Pr2SnAu2 (P4/mbm)

This crystal was built from Pr2InGe2 (P4/mbm) by replacing In by Sn, then replacing Ge by Au.

How was it computed?
We optimised the atoms and lattice with plane-wave PBEsol in VASP, keeping the symmetry. For comparison we relaxed it with the machine-learned potential PET-OMat-S.

Computing times, on virtual CPUs of a shared Intel Xeon server
Method | k-points | One run
PBEsol (VASP) | 4×4×7 | 5.3 min on 16 CPUs
PET-OMat-S | n/a | under 1 s on 1 CPU
One run is the wall time to compute the 10-atom cell from scratch, at fixed geometry with those k-points, plus any analysis of its bands, orbitals and charges, which differs between methods.

PBEsol: Without U the 4f levels lie too near the Fermi level. The density of states is a broadened average over interpolated bands, and can be 20% or more from the value at the Fermi level itself. The spins were started parallel, and another order may lie lower.

Where are the atoms?
The crystal is tetragonal (P4/mbm). Its primitive cell in extended XYZ format, in Å:
10
Lattice="7.9632 0 0 0 7.9632 0 0 0 3.8349" pbc="T T T"
Au 2.989 0.992 0
Au 6.971 2.989 0
Au 0.992 4.974 0
Au 4.974 6.971 0
Sn 0 0 0
Sn 3.982 3.982 0
Pr 2.581 6.562 1.917
Pr 6.562 5.382 1.917
Pr 1.401 2.581 1.917
Pr 5.382 1.401 1.917

What does the calculation predict?
Property | Method and value
Formation energy (eV/atom) | PBEsol gives −0.761, PET-OMat-S gives −0.825
Spin moment per atom (μB) | PBEsol gives 0.90
Volume per atom (Å³) | PBEsol gives 24.32, PET-OMat-S gives 26.33
Bulk modulus (GPa) | PET-OMat-S gives 68
Density of states at E_F (states/eV per atom) | PBEsol gives 3.12

It has no band gap in PBEsol, and the states at the Fermi level are mainly Pr f.

What is known of its stability?
At 0 K, PET-OMat-S finds no imaginary vibration in a supercell of 20 atoms.